Relaxed structures: Cd4STe3

In Cd4STe3, one Cd atom in 16 (site 3 of 3) was replaced by Zn, Sb or Hg. All runs used one cell of 32 atoms, in which the atoms and the lattice relaxed.

Cd4STe3 (Pmn21), relaxed in HSE06:
{"group": "Pmn2_1", "cell": {"a": 9.032, "b": 7.817, "c": 7.389}, "sites": [["Cd", "2a", 0, 0.1382, 0.0004], ["Cd", "2a", 0, 0.8266, 0.4635], ["Cd", "4b", 0.234, 0.6758, 0.0017], ["S", "2a", 0, 0.829, 0.1163], ["Te", "2a", 0, 0.1592, 0.6164], ["Te", "4b", 0.2481, 0.3302, 0.1177]]}

Cd4STe3 (Pmn21), relaxed in PBEsol:
{"group": "Pmn2_1", "cell": {"a": 8.929, "b": 7.726, "c": 7.31}, "sites": [["Cd", "2a", 0, 0.1375, 0.0002], ["Cd", "2a", 0, 0.8266, 0.463], ["Cd", "4b", 0.2339, 0.6756, 0.0018], ["S", "2a", 0, 0.8286, 0.1164], ["Te", "2a", 0, 0.1594, 0.6164], ["Te", "4b", 0.248, 0.3299, 0.1179]]}

Cd4STe3 (Pmn21), relaxed in r2SCAN+D3(BJ)-ATM:
{"group": "Pmn2_1", "cell": {"a": 8.977, "b": 7.77, "c": 7.355}, "sites": [["Cd", "2a", 0, 0.1376, 0.9999], ["Cd", "2a", 0, 0.8261, 0.4628], ["Cd", "4b", 0.234, 0.6757, 0.0018], ["S", "2a", 0, 0.8287, 0.1164], ["Te", "2a", 0, 0.159, 0.6164], ["Te", "4b", 0.2479, 0.3301, 0.1181]]}

Zn substituting for Cd (site 3 of 3) in Cd4STe3 (Pmn21), 1 in 16, relaxed in HSE06:
32
Lattice="-0.0134 7.7802 7.3593 0.0007 -7.7879 7.3673 8.9783 -0.012 7.3556" pbc="T T T"
Cd 0.032 1.37 3.995
Te 2.227 -2.592 6.459
Te 4.367 1.302 6.552
S 0.108 1.401 6.567
Cd 2.1 -5.278 7.334
Cd 0.041 -1.049 7.37
Zn 2.066 2.504 7.35
Cd 0.008 6.68 7.351
Cd 4.458 -1.325 7.629
Te 2.243 2.559 10.037
Te 2.268 -5.219 10.158
Te 0.008 -1.254 10.199
S 4.472 -1.343 10.191
Te 8.976 -1.228 10.186
Te 6.73 2.55 10.18
S 4.476 6.451 10.18
Cd 6.589 -2.526 11.032
Cd 4.461 1.082 11.008
Cd 2.367 5.23 10.983
Cd 6.578 5.247 11.02
Cd 4.471 -6.72 11.087
Cd 2.387 -2.551 11.078
Cd 0.009 1.355 11.286
S 8.968 -6.485 13.846
Te 4.487 1.211 13.846
Te 2.209 -2.718 13.911
Te 6.77 -2.566 13.864
Te 6.716 5.216 13.855
Cd 6.855 -5.276 14.707
Cd 6.888 2.519 14.718
Cd 4.465 -1.389 14.983
Te 6.692 2.552 17.548

Zn substituting for Cd (site 3 of 3) in Cd4STe3 (Pmn21), 1 in 16, relaxed in PBEsol:
32
Lattice="-0.0127 7.6891 7.281 0.0011 -7.6967 7.289 8.875 -0.0118 7.2779" pbc="T T T"
Cd 0.034 1.357 3.963
Te 2.201 -2.561 6.385
Te 4.312 1.293 6.487
S 0.112 1.391 6.502
Cd 2.074 -5.216 7.253
Cd 0.043 -1.029 7.293
Zn 2.043 2.475 7.272
Cd 0.011 6.605 7.273
Cd 4.405 -1.309 7.551
Te 2.22 2.528 9.921
Te 2.245 -5.159 10.046
S 4.419 -1.33 10.083
Te 0.009 -1.242 10.09
Te 8.872 -1.21 10.078
Te 6.654 2.516 10.072
S 4.425 6.375 10.071
Cd 6.512 -2.498 10.914
Cd 4.409 1.066 10.891
Cd 2.34 5.167 10.862
Cd 6.5 5.184 10.901
Cd 4.418 -6.646 10.977
Cd 2.361 -2.522 10.964
Cd 0.012 1.341 11.167
S 8.863 -6.409 13.696
Te 6.696 -2.532 13.715
Te 4.436 1.197 13.697
Te 6.639 5.157 13.706
Te 2.183 -2.693 13.766
Cd 6.778 -5.213 14.55
Cd 6.811 2.489 14.56
Cd 4.413 -1.375 14.826
Te 6.613 2.52 17.361

Zn substituting for Cd (site 3 of 3) in Cd4STe3 (Pmn21), 1 in 16, relaxed in r2SCAN:
32
Lattice="-0.0159 7.7685 7.3553 0.0008 -7.7776 7.3649 8.9631 -0.0142 7.3509" pbc="T T T"
Cd 0.035 1.373 4.004
Te 2.221 -2.59 6.45
Te 4.349 1.302 6.552
S 0.118 1.408 6.571
Cd 2.094 -5.274 7.328
Zn 2.063 2.5 7.349
Cd 0.008 6.67 7.348
Cd 0.044 -1.041 7.369
Cd 4.446 -1.325 7.629
Te 2.238 2.554 10.021
Te 2.265 -5.214 10.148
Te 0.009 -1.253 10.195
S 4.463 -1.345 10.187
Te 8.96 -1.224 10.181
Te 6.719 2.542 10.174
S 4.467 6.44 10.173
Cd 6.577 -2.525 11.026
Cd 4.45 1.077 11.001
Cd 2.36 5.22 10.973
Cd 6.564 5.237 11.012
Cd 4.461 -6.716 11.089
Cd 2.384 -2.551 11.077
Cd 0.01 1.356 11.282
S 8.95 -6.48 13.836
Te 4.477 1.204 13.836
Te 6.7 5.208 13.846
Te 2.201 -2.727 13.907
Te 6.761 -2.562 13.857
Cd 6.841 -5.272 14.699
Cd 6.877 2.513 14.709
Cd 4.454 -1.394 14.977
Te 6.675 2.544 17.538

Zn substituting for Cd (site 3 of 3) in Cd4STe3 (Pmn21), 1 in 16, relaxed in r2SCAN+D3(BJ)-ATM:
32
Lattice="-0.016 7.7298 7.3241 0.0009 -7.739 7.3338 8.9183 -0.0144 7.3197" pbc="T T T"
Cd 0.035 1.368 3.991
Te 2.209 -2.577 6.421
Te 4.326 1.297 6.525
S 0.117 1.403 6.545
Cd 2.084 -5.247 7.296
Cd 0.044 -1.034 7.339
Zn 2.053 2.488 7.318
Cd 0.009 6.638 7.318
Cd 4.424 -1.319 7.598
Te 2.228 2.541 9.977
Te 2.255 -5.189 10.104
S 4.44 -1.34 10.144
Te 8.915 -1.216 10.137
Te 6.686 2.528 10.129
S 4.445 6.407 10.129
Te 0.009 -1.247 10.152
Cd 2.348 5.194 10.926
Cd 4.438 -6.684 11.046
Cd 2.372 -2.539 11.032
Cd 6.545 -2.514 10.979
Cd 4.428 1.071 10.955
Cd 6.532 5.21 10.965
Cd 0.01 1.351 11.234
S 8.904 -6.448 13.776
Te 2.19 -2.715 13.848
Te 6.728 -2.549 13.797
Te 4.454 1.197 13.776
Te 6.666 5.183 13.786
Cd 6.806 -5.246 14.636
Cd 6.841 2.5 14.645
Cd 4.431 -1.389 14.915
Te 6.641 2.53 17.462

Sb substituting for Cd (site 3 of 3) in Cd4STe3 (Pmn21), 1 in 16, spin-polarized, relaxed in HSE06:
32
Lattice="0.0615 7.8148 7.4509 -0.0101 -7.7789 7.4126 9.1694 0.0593 7.4633" pbc="T T T"
Te 0.026 -1.306 2.858
S 0.055 -6.451 6.58
Te 2.294 -2.497 6.626
Te 4.822 1.268 6.557
Sb 2.146 2.499 6.842
Cd 2.141 -5.221 7.472
Cd 4.602 -1.308 7.758
Te 2.277 -5.217 10.328
S 4.611 -1.274 10.317
Te 2.361 2.622 10.271
Te 6.837 2.643 10.313
S 4.64 6.494 10.369
Cd 4.606 -6.659 11.126
Cd 2.46 -2.475 11.081
Cd 6.738 -2.467 11.15
Cd 4.555 1.158 11.204
Cd 2.527 5.244 11.229
Cd 6.795 5.341 11.203
Cd 0.118 1.431 11.445
Cd 9.091 1.362 11.389
S 8.889 1.293 13.937
Te 6.909 -2.52 14.004
Te 2.394 -2.398 13.952
Te 6.959 5.308 14.048
Te 4.581 1.302 14.056
Cd 7.155 -5.176 14.919
Cd 9.137 -1.041 14.934
Cd 6.946 2.611 14.927
Cd 9.211 6.784 14.952
Cd 4.7 -1.27 15.236
Te 9.19 -1.138 17.773
Te 6.934 2.642 17.76

Sb substituting for Cd (site 3 of 3) in Cd4STe3 (Pmn21), 1 in 16, spin-polarized, relaxed in PBEsol:
32
Lattice="0.0527 7.7412 7.3266 -0.0116 -7.7093 7.2928 9.0867 0.053 7.3347" pbc="T T T"
Te 0.014 -1.289 2.818
S 0.078 -6.377 6.444
Te 2.27 -2.506 6.483
Te 4.804 1.241 6.497
Sb 2.131 2.483 6.75
Cd 2.12 -5.176 7.401
Cd 4.546 -1.335 7.62
Te 2.324 2.586 9.975
S 4.555 -1.283 10.148
Te 6.773 2.611 10.144
Te 2.249 -5.185 10.229
S 4.589 6.43 10.198
Cd 2.435 -2.457 10.927
Cd 4.561 -6.622 10.984
Cd 6.668 -2.45 10.952
Cd 4.503 1.133 10.955
Cd 2.486 5.195 10.983
Cd 6.72 5.287 11.004
Cd 8.991 1.338 11.232
Cd 0.104 1.41 11.21
Te 6.85 -2.494 13.771
Te 2.365 -2.341 13.762
Te 4.512 1.306 13.785
S 8.813 1.282 13.754
Te 6.893 5.255 13.814
Cd 7.128 -5.125 14.665
Cd 9.074 -1.055 14.682
Cd 6.851 2.584 14.678
Cd 9.105 6.746 14.692
Cd 4.676 -1.229 14.979
Te 9.106 -1.155 17.485
Te 6.843 2.604 17.475

Sb substituting for Cd (site 3 of 3) in Cd4STe3 (Pmn21), 1 in 16, spin-polarized, relaxed in r2SCAN:
32
Lattice="0.0594 7.8026 7.4495 -0.0066 -7.766 7.4103 9.1617 0.0563 7.4624" pbc="T T T"
Te 0.032 -1.305 2.856
S 0.062 -6.436 6.575
Te 2.295 -2.484 6.622
Te 4.826 1.26 6.562
Sb 2.122 2.479 6.834
Cd 2.141 -5.205 7.469
Cd 4.606 -1.31 7.762
Te 2.281 -5.211 10.319
S 4.611 -1.276 10.318
Te 2.362 2.616 10.251
Te 6.827 2.637 10.31
S 4.635 6.482 10.369
Cd 4.606 -6.652 11.133
Cd 2.462 -2.473 11.08
Cd 6.737 -2.462 11.148
Cd 4.549 1.151 11.203
Cd 2.528 5.233 11.226
Cd 6.787 5.333 11.2
Cd 0.123 1.436 11.445
Cd 9.084 1.361 11.38
S 8.861 1.284 13.927
Te 6.906 -2.515 14
Te 2.391 -2.392 13.951
Te 6.957 5.297 14.043
Te 4.573 1.299 14.051
Cd 7.158 -5.168 14.917
Cd 9.132 -1.04 14.94
Cd 6.93 2.609 14.931
Cd 9.203 6.776 14.95
Cd 4.698 -1.271 15.237
Te 9.185 -1.137 17.773
Te 6.93 2.635 17.759

Sb substituting for Cd (site 3 of 3) in Cd4STe3 (Pmn21), 1 in 16, spin-polarized, relaxed in r2SCAN+D3(BJ)-ATM:
32
Lattice="0.0615 7.759 7.4175 -0.0026 -7.7176 7.3732 9.1292 0.0576 7.4316" pbc="T T T"
Te 0.038 -1.301 2.842
S 0.073 -6.396 6.535
Te 4.817 1.265 6.545
Te 2.29 -2.461 6.589
Sb 2.106 2.453 6.795
Cd 2.135 -5.167 7.436
Cd 4.59 -1.296 7.729
Te 2.364 2.602 10.18
Te 2.277 -5.182 10.273
S 4.598 -1.269 10.274
Te 6.803 2.624 10.264
S 4.622 6.446 10.329
Cd 2.458 -2.459 11.033
Cd 4.592 -6.61 11.094
Cd 6.718 -2.443 11.097
Cd 4.533 1.147 11.15
Cd 2.524 5.202 11.174
Cd 6.768 5.305 11.153
Cd 9.049 1.355 11.331
Cd 0.135 1.437 11.384
Te 6.889 -2.492 13.935
Te 2.39 -2.38 13.892
S 8.811 1.282 13.866
Te 4.552 1.294 13.984
Te 6.935 5.275 13.982
Cd 7.151 -5.131 14.848
Cd 9.104 -1.026 14.878
Cd 6.892 2.602 14.87
Cd 9.175 6.738 14.885
Cd 4.688 -1.263 15.173
Te 9.161 -1.127 17.697
Te 6.91 2.622 17.684

Hg substituting for Cd (site 3 of 3) in Cd4STe3 (Pmn21), 1 in 16, relaxed in HSE06:
32
Lattice="-0.0024 7.8163 7.3909 -0.001 -7.8182 7.3929 9.0297 -0.0018 7.3898" pbc="T T T"
Te 2.234 -2.584 6.522
Te 4.517 1.234 6.524
S 0.005 1.341 6.534
Cd 2.109 -5.286 7.377
Cd -0.002 -1.071 7.387
Hg 2.157 2.563 7.403
Cd 4.509 -1.364 7.663
Te 2.267 -5.241 10.213
S 4.513 -1.342 10.227
Te 9.027 -1.246 10.226
Te 2.271 2.578 10.234
Te 6.754 2.577 10.214
S 4.511 6.477 10.224
Cd 4.509 -6.737 11.076
Cd 2.398 -2.542 11.066
Cd 6.627 -2.539 11.076
Cd 4.518 1.074 11.085
Cd 2.398 5.286 11.076
Cd 6.624 5.278 11.072
Cd 9.028 1.353 11.365
S 9.025 -6.486 13.921
Te 2.237 -2.573 13.906
Te 6.788 -2.584 13.913
Te 4.513 1.244 13.922
Te 6.782 5.231 13.91
Cd 6.914 -5.285 14.77
Cd 6.925 2.529 14.767
Cd 9.018 6.732 14.781
Cd 4.514 -1.356 15.052
Te 9.025 -1.251 17.614
Te 6.75 2.578 17.604
Cd 9.017 1.345 18.747

Hg substituting for Cd (site 3 of 3) in Cd4STe3 (Pmn21), 1 in 16, relaxed in PBEsol:
32
Lattice="-0.002 7.7275 7.3139 -0.0008 -7.7292 7.3158 8.9303 -0.0015 7.3131" pbc="T T T"
Te 2.208 -2.551 6.455
Te 4.472 1.218 6.454
S 0.002 1.326 6.463
Cd 2.085 -5.224 7.301
Hg 2.127 2.533 7.323
Cd 4.461 -1.35 7.587
Te 2.243 -5.183 10.107
S 4.465 -1.329 10.12
Te 8.928 -1.235 10.12
Te 2.248 2.548 10.131
Te 6.678 2.547 10.106
S 4.463 6.401 10.118
Cd 2.373 -2.512 10.948
Cd 4.461 -6.665 10.96
Cd 6.553 -2.511 10.96
Cd 4.469 1.057 10.972
Cd 2.374 5.226 10.963
Cd 6.551 5.218 10.956
Cd 8.926 1.337 11.247
S 8.926 -6.408 13.778
Te 6.713 -2.553 13.766
Te 2.212 -2.535 13.757
Te 4.463 1.232 13.778
Te 6.71 5.173 13.763
Cd 6.838 -5.224 14.615
Cd 8.926 -1.057 14.624
Cd 6.848 2.501 14.612
Cd 8.919 6.662 14.629
Cd 4.465 -1.34 14.899
Te 8.925 -1.237 17.43
Te 6.676 2.547 17.419
Cd 8.919 1.332 18.557

Hg substituting for Cd (site 3 of 3) in Cd4STe3 (Pmn21), 1 in 16, relaxed in r2SCAN:
32
Lattice="-0.0023 7.8082 7.3896 -0.0008 -7.8105 7.3919 9.0217 -0.002 7.3888" pbc="T T T"
Te 2.23 -2.58 6.521
Te 4.518 1.228 6.521
S 0.001 1.338 6.53
Cd 2.107 -5.281 7.376
Hg 2.156 2.563 7.403
Cd 4.505 -1.366 7.665
Te 2.265 -5.237 10.211
S 4.51 -1.342 10.225
Te 9.019 -1.245 10.224
Te 2.271 2.575 10.238
Te 6.747 2.574 10.211
S 4.508 6.469 10.222
Cd 4.505 -6.733 11.074
Cd 2.396 -2.539 11.061
Cd 6.621 -2.537 11.074
Cd 4.515 1.068 11.086
Cd 2.397 5.282 11.075
Cd 6.618 5.272 11.069
Cd 9.019 1.353 11.365
S 9.017 -6.478 13.92
Te 2.234 -2.563 13.9
Te 6.782 -2.581 13.909
Te 4.509 1.242 13.921
Te 6.777 5.226 13.906
Cd 6.908 -5.28 14.767
Cd 9.019 -1.068 14.775
Cd 6.919 2.526 14.763
Cd 9.009 6.73 14.781
Cd 4.512 -1.357 15.053
Te 9.017 -1.249 17.611
Te 6.744 2.574 17.599
Cd 9.008 1.345 18.748

Hg substituting for Cd (site 3 of 3) in Cd4STe3 (Pmn21), 1 in 16, relaxed in r2SCAN+D3(BJ)-ATM:
32
Lattice="-0.0028 7.7693 7.3581 -0.0009 -7.7718 7.3607 8.9763 -0.0024 7.3572" pbc="T T T"
Te 2.218 -2.567 6.492
Te 4.495 1.221 6.492
S 0.002 1.333 6.502
Cd 2.097 -5.254 7.344
Hg 2.145 2.551 7.372
Cd 4.482 -1.361 7.634
Te 2.254 -5.212 10.166
S 4.487 -1.337 10.181
Te 8.974 -1.24 10.181
Te 2.259 2.561 10.194
Te 6.712 2.56 10.165
S 4.485 6.435 10.178
Cd 4.483 -6.702 11.029
Cd 2.383 -2.528 11.014
Cd 6.588 -2.525 11.027
Cd 4.493 1.061 11.041
Cd 6.585 5.245 11.022
Cd 2.384 5.255 11.028
Cd 8.973 1.347 11.318
Te 6.748 -2.568 13.849
Te 2.221 -2.549 13.839
Te 6.743 5.2 13.845
S 8.972 -6.445 13.86
Te 4.486 1.235 13.861
Cd 6.873 -5.254 14.704
Cd 8.973 -1.062 14.714
Cd 6.884 2.514 14.7
Cd 8.963 6.697 14.72
Cd 4.488 -1.352 14.991
Te 8.971 -1.243 17.536
Te 6.709 2.561 17.523
Cd 8.962 1.339 18.67
